Relaxed structures: TaTi3Si4

One point defect at a time was put into TaTi3Si4: Si vacancy (site 1 of 2); Si vacancy (site 2 of 2); O interstitial. The perfect cell has 32 atoms. Its lattice was held, and the atoms relaxed.

A neutral Si vacancy (site 1 of 2) in TaTi3Si4 (Pmmm), 32-atom cell, relaxed in PBE (VASP):
{"group": "Fmm2", "cell": {"a": 8.811, "b": 14.381, "c": 15.138}, "sites": [["Si", "4a", 0, 0, 0.1479], ["Si", "4a", 0, 0, 0.4006], ["Si", "4a", 0, 0, 0.6542], ["Si", "8c", 0, 0.2488, 0.1506], ["Si", "8c", 0, 0.2488, 0.4003], ["Si", "16e", 0.2444, 0.1324, 0.8985], ["Si", "16e", 0.2479, 0.1176, 0.1526], ["Ta", "8b", 0.25, 0.25, 0.0323], ["Ta", "8d", 0.2476, 0, 0.0172], ["Ti", "8b", 0.25, 0.25, 0.2677], ["Ti", "8c", 0, 0.1236, 0.2764], ["Ti", "8c", 0, 0.1238, 0.5252], ["Ti", "8c", 0, 0.1247, 0.0206], ["Ti", "8c", 0, 0.1269, 0.7778], ["Ti", "8d", 0.2471, 0, 0.7843]]}

A neutral Si vacancy (site 2 of 2) in TaTi3Si4 (Pmmm), 32-atom cell, relaxed in PBE (VASP):
{"group": "Fmm2", "cell": {"a": 8.811, "b": 14.381, "c": 15.138}, "sites": [["Si", "4a", 0, 0, 0.0212], ["Si", "4a", 0, 0, 0.2783], ["Si", "4a", 0, 0, 0.5251], ["Si", "8c", 0, 0.2487, 0.0237], ["Si", "8c", 0, 0.2498, 0.2773], ["Si", "16e", 0.2419, 0.1287, 0.7753], ["Si", "16e", 0.2454, 0.1214, 0.0251], ["Ta", "8c", 0, 0.1235, 0.1532], ["Ta", "8c", 0, 0.1266, 0.6515], ["Ti", "8b", 0.25, 0.25, 0.1463], ["Ti", "8b", 0.25, 0.25, 0.4038], ["Ti", "8c", 0, 0.1248, 0.3995], ["Ti", "8c", 0, 0.1255, 0.8965], ["Ti", "8d", 0.2449, 0, 0.6559], ["Ti", "8d", 0.2498, 0, 0.8965]]}

A neutral O interstitial in TaTi3Si4 (Pmmm), 32-atom cell, relaxed in PBE (VASP):
{"group": "Fmm2", "cell": {"a": 14.381, "b": 15.138, "c": 8.811}, "sites": [["O", "4a", 0, 0, 0.9826], ["Si", "8c", 0, 0.1299, 0.4116], ["Si", "8c", 0, 0.132, 0.8394], ["Si", "16e", 0.1239, 0.1295, 0.6366], ["Si", "16e", 0.129, 0.1242, 0.1636], ["Si", "16e", 0.2487, 0.1282, 0.3902], ["Ta", "8d", 0.1273, 0, 0.4186], ["Ta", "8d", 0.133, 0, 0.9189], ["Ti", "4a", 0, 0, 0.1943], ["Ti", "4a", 0, 0, 0.6519], ["Ti", "8b", 0.25, 0.25, 0.1478], ["Ti", "8c", 0, 0.2383, 0.1402], ["Ti", "8d", 0.2476, 0, 0.6614], ["Ti", "16e", 0.1253, 0.2467, 0.8972]]}
